Relaxed structures: ScGaAlInO6

One point defect at a time was put into ScGaAlInO6: Al-on-In antisite; Al-on-Sc antisite. The perfect cell has 40 atoms. Its lattice was held, and the atoms relaxed.

A neutral Al-on-In antisite in ScGaAlInO6 (R3), 40-atom cell, relaxed in r2SCAN:
{"group": "R3", "cell": {"a": 10.318, "c": 13.537}, "sites": [["Al", "3a", 0, 0, 0.3519], ["Al", "3a", 0, 0, 0.6504], ["Al", "9b", 0.0066, 0.5024, 0.3513], ["Ga", "3a", 0, 0, 0.8535], ["Ga", "9b", 0.1698, 0.8288, 0.1893], ["In", "9b", 0.0001, 0.5003, 0.6372], ["O", "9b", 0.0001, 0.1908, 0.0859], ["O", "9b", 0.0012, 0.6868, 0.0869], ["O", "9b", 0.0118, 0.8337, 0.5904], ["O", "9b", 0.0137, 0.1529, 0.7474], ["O", "9b", 0.0138, 0.3154, 0.5864], ["O", "9b", 0.0231, 0.8656, 0.2538], ["O", "9b", 0.1707, 0.0255, 0.4182], ["O", "9b", 0.1827, 0.1493, 0.9195], ["Sc", "3a", 0, 0, 0.136], ["Sc", "9b", 0.0023, 0.4996, 0.1366]]}

A neutral Al-on-In antisite in ScGaAlInO6 (R3), 40-atom cell, relaxed in LDA:
{"group": "R3", "cell": {"a": 10.225, "c": 13.38}, "sites": [["Al", "3a", 0, 0, 0.3516], ["Al", "3a", 0, 0, 0.6499], ["Al", "9b", 0.0064, 0.5023, 0.3514], ["Ga", "3a", 0, 0, 0.8536], ["Ga", "9b", 0.1693, 0.8287, 0.1889], ["In", "9b", 0, 0.5003, 0.6365], ["O", "9b", 0.0008, 0.1908, 0.0865], ["O", "9b", 0.0012, 0.6866, 0.0875], ["O", "9b", 0.0126, 0.8339, 0.5901], ["O", "9b", 0.0129, 0.1526, 0.7476], ["O", "9b", 0.0142, 0.3154, 0.5864], ["O", "9b", 0.0228, 0.8661, 0.2537], ["O", "9b", 0.1709, 0.0255, 0.4185], ["O", "9b", 0.1833, 0.1492, 0.9197], ["Sc", "3a", 0, 0, 0.1355], ["Sc", "9b", 0.0026, 0.4996, 0.1363]]}

A neutral Al-on-In antisite in ScGaAlInO6 (R3), 40-atom cell, relaxed in r2SCAN+rVV10:
{"group": "R3", "cell": {"a": 10.304, "c": 13.483}, "sites": [["Al", "3a", 0, 0, 0.3518], ["Al", "3a", 0, 0, 0.6501], ["Al", "9b", 0.0065, 0.5024, 0.3514], ["Ga", "3a", 0, 0, 0.8536], ["Ga", "9b", 0.1697, 0.8288, 0.189], ["In", "9b", 0.1664, 0.8331, 0.9698], ["O", "9b", 0.0003, 0.1912, 0.0862], ["O", "9b", 0.0012, 0.6871, 0.0872], ["O", "9b", 0.0118, 0.8336, 0.5904], ["O", "9b", 0.0137, 0.3151, 0.5865], ["O", "9b", 0.0139, 0.153, 0.7477], ["O", "9b", 0.0233, 0.8658, 0.2539], ["O", "9b", 0.1707, 0.0259, 0.4183], ["O", "9b", 0.1827, 0.149, 0.9197], ["Sc", "3a", 0, 0, 0.1355], ["Sc", "9b", 0.0025, 0.4996, 0.1362]]}

A neutral Al-on-Sc antisite in ScGaAlInO6 (R3), 40-atom cell, relaxed in r2SCAN:
{"group": "R3", "cell": {"a": 10.318, "c": 13.537}, "sites": [["Al", "3a", 0, 0, 0.1476], ["Al", "3a", 0, 0, 0.3514], ["Al", "9b", 0.1684, 0.8296, 0.687], ["Ga", "3a", 0, 0, 0.8539], ["Ga", "9b", 0.0046, 0.5027, 0.8523], ["In", "3a", 0, 0, 0.6364], ["In", "9b", 0.0018, 0.5011, 0.6358], ["O", "9b", 0.0017, 0.1731, 0.0889], ["O", "9b", 0.0052, 0.6902, 0.0852], ["O", "9b", 0.0105, 0.8113, 0.5871], ["O", "9b", 0.0121, 0.3135, 0.5885], ["O", "9b", 0.0152, 0.8677, 0.2496], ["O", "9b", 0.024, 0.1674, 0.7539], ["O", "9b", 0.1714, 0.0237, 0.4184], ["O", "9b", 0.1802, 0.1467, 0.9195], ["Sc", "9b", 0, 0.5001, 0.1374]]}

A neutral Al-on-Sc antisite in ScGaAlInO6 (R3), 40-atom cell, relaxed in LDA:
{"group": "R3", "cell": {"a": 10.225, "c": 13.38}, "sites": [["Al", "3a", 0, 0, 0.147], ["Al", "3a", 0, 0, 0.3519], ["Al", "9b", 0.1683, 0.8299, 0.6868], ["Ga", "3a", 0, 0, 0.8536], ["Ga", "9b", 0.0042, 0.5024, 0.8522], ["In", "3a", 0, 0, 0.6357], ["In", "9b", 0.0019, 0.5012, 0.6351], ["O", "9b", 0.002, 0.1734, 0.0889], ["O", "9b", 0.0054, 0.69, 0.0856], ["O", "9b", 0.0114, 0.8116, 0.5873], ["O", "9b", 0.0126, 0.3133, 0.5885], ["O", "9b", 0.0151, 0.8678, 0.2499], ["O", "9b", 0.0234, 0.1669, 0.7543], ["O", "9b", 0.1717, 0.0237, 0.419], ["O", "9b", 0.1808, 0.1467, 0.9194], ["Sc", "9b", 0.1666, 0.8332, 0.4701]]}

A neutral Al-on-Sc antisite in ScGaAlInO6 (R3), 40-atom cell, relaxed in r2SCAN+rVV10:
{"group": "R3", "cell": {"a": 10.304, "c": 13.483}, "sites": [["Al", "3a", 0, 0, 0.1474], ["Al", "3a", 0, 0, 0.3516], ["Al", "9b", 0.1684, 0.8296, 0.687], ["Ga", "3a", 0, 0, 0.8538], ["Ga", "9b", 0.0045, 0.5026, 0.8522], ["In", "3a", 0, 0, 0.6358], ["In", "9b", 0.0018, 0.5012, 0.6351], ["O", "9b", 0.0017, 0.1731, 0.089], ["O", "9b", 0.0053, 0.6905, 0.0854], ["O", "9b", 0.0105, 0.811, 0.5874], ["O", "9b", 0.012, 0.3131, 0.5887], ["O", "9b", 0.0155, 0.8678, 0.2499], ["O", "9b", 0.0243, 0.1674, 0.7541], ["O", "9b", 0.1715, 0.024, 0.4187], ["O", "9b", 0.1803, 0.1464, 0.9196], ["Sc", "9b", 0.1666, 0.8332, 0.4702]]}
